Computed properties of Li3GaAlInO6 (Cm)

Li3GaAlInO6 was derived from Li3GaAl2O6 (C2/m; itself made from LiAlO2 by substitution) by replacing 50% of the Al by In in an ordered pattern.

VASP relaxed the cell in PBEsol, with PBE PAW potentials (Li_sv, O, Al, Ga_d, In_d), a 520 eV cutoff, Gaussian smearing of 0.02 eV. That geometry also served for the hybrid HSE06@PBE (GPAW). A copy was also relaxed with the machine-learned potential MACE-MPA-0.

Computing times, on virtual CPUs of a shared server
Method | k-points | One run
PBEsol (VASP) | 9×9×9 | not given
r2SCAN (GPAW) | 9×9×9 | 50 min on 8 CPUs
HSE06@PBE (GPAW) | 5×5×5 | 33 min on 8 CPUs
MACE-MPA-0 | n/a | under 1 s on 1 CPU
One run is the wall time to compute the 12-atom cell from scratch, at fixed geometry with those k-points, plus any analysis of its bands, orbitals and charges, which differs between methods.

Property | Method and value
Band gap (eV) | PBEsol gives 3.34, HSE06@PBE gives 4.99
Formation energy (eV/atom) | PBEsol gives −2.204, MACE-MPA-0 gives −2.232
Volume per atom (Å³) | PBEsol gives 9.34, MACE-MPA-0 gives 9.67
Bulk modulus (GPa) | MACE-MPA-0 gives 115
Harmonic-mean electron mass (m_e) | PBEsol gives 0.443

In PBEsol the gap is indirect; the valence edge is mainly O p.

At 0 K, MACE-MPA-0 finds no imaginary vibration in a supercell of 48 atoms. Its PBEsol energy of mixing from Li3GaAl2O6 and Li3GaIn2O6 in the C2/m structure is +22 meV/atom.

The crystal is monoclinic (Cm). Its primitive cell in POSCAR format:
Li3GaAlInO6
1.0
0 -2.9462 0
-4.8955 1.4731 0.0373
-1.2017 1.4731 -7.7586
Li O In Al Ga
3 6 1 1 1
Direct
0.1653 0.0015 0.329
0.8278 0.0242 0.6314
0.5056 0.9781 0.033
0.8423 0.2835 0.4011
0.1559 0.7387 0.5732
0.4927 0.2656 0.7199
0.841 0.7253 0.9566
0.1857 0.2716 0.0998
0.4828 0.7111 0.2544
0.168 0.5004 0.8355
0.834 0.4924 0.1756
0.499 0.5076 0.4904